Relaxed structures: SrCeO3

Films of SrCeO3 with (11-20) faces were cut to different thicknesses. Each has the bulk's composition, and bare surfaces. Indices refer to the conventional cell of the ordered crystal (P3m1). The in-plane lattice was held at the bulk's, and all atoms relaxed.

The (11-20) surface of SrCeO3 (P3m1), 3.9 Å film, relaxed in PBE:
10
Lattice="6.0773 0 0 0 6.6838 0 0 0 14.9295" pbc="T T F"
O 2.114 3.336 6.322
O 3.652 1.041 6.518
Sr 4.56 3.346 6.506
Ce 1.596 1.114 6.869
O 0.233 5.644 6.942
O 0.233 2.302 7.987
Ce 1.596 4.456 8.06
Sr 4.56 0.005 8.423
O 3.652 4.383 8.411
O 2.114 6.678 8.607

The (11-20) surface of SrCeO3 (P3m1), 5.8 Å film, relaxed in PBE:
15
Lattice="6.0773 0 0 0 6.6838 0 0 0 16.8589" pbc="T T F"
O 3.653 1.095 6.245
Sr 4.368 3.374 6.431
O 1.916 3.225 6.501
Ce 1.603 1.08 6.644
O 0.422 5.774 6.88
Sr 4.694 0.023 8.429
O 2.326 0.105 8.429
O 0.274 2.013 8.429
O 3.757 4.359 8.429
Ce 1.489 4.507 8.429
O 0.422 5.774 9.979
Ce 1.603 1.08 10.215
O 1.916 3.225 10.358
Sr 4.368 3.374 10.427
O 3.653 1.095 10.613

The (11-20) surface of SrCeO3 (P3m1), 7.7 Å film, relaxed in PBE:
20
Lattice="6.0773 0 0 0 6.6838 0 0 0 18.7884" pbc="T T F"
O 2.021 3.246 6.348
O 3.594 1.002 6.437
Sr 4.507 3.273 6.381
Ce 1.559 1.098 6.788
O 0.408 5.763 6.839
O 0.13 2.229 8.124
Ce 1.604 4.46 8.139
O 3.783 4.46 8.205
Sr 4.614 0.035 8.465
O 2.088 0.056 8.669
O 2.088 3.398 10.119
Sr 4.614 3.377 10.324
Ce 1.604 1.118 10.65
O 3.783 1.119 10.584
O 0.13 5.571 10.665
O 0.408 2.421 11.949
Ce 1.559 4.44 12
O 3.594 4.344 12.351
O 2.021 6.588 12.44
Sr 4.507 6.615 12.407

The (11-20) surface of SrCeO3 (P3m1), 9.6 Å film, relaxed in PBE:
25
Lattice="6.0773 0 0 0 6.6838 0 0 0 20.7178" pbc="T T F"
O 3.655 1.017 6.23
O 2.117 3.248 6.39
Sr 4.569 3.374 6.478
Ce 1.654 1.145 6.599
O 0.24 5.453 6.936
O 0.208 2.115 7.994
Ce 1.556 4.452 8.238
Sr 4.648 0.039 8.369
O 2.184 0.062 8.406
O 3.717 4.363 8.441
Ce 1.6 1.061 10.359
O 3.716 1.309 10.359
O 1.353 3.356 10.359
Sr 4.805 3.425 10.359
O 0.203 6.038 10.359
Sr 4.648 0.039 12.349
O 2.184 0.062 12.312
O 3.717 4.363 12.276
Ce 1.556 4.452 12.48
O 0.208 2.115 12.723
O 0.24 5.453 13.782
Ce 1.654 1.145 14.118
Sr 4.569 3.374 14.24
O 2.117 3.248 14.328
O 3.655 1.017 14.488
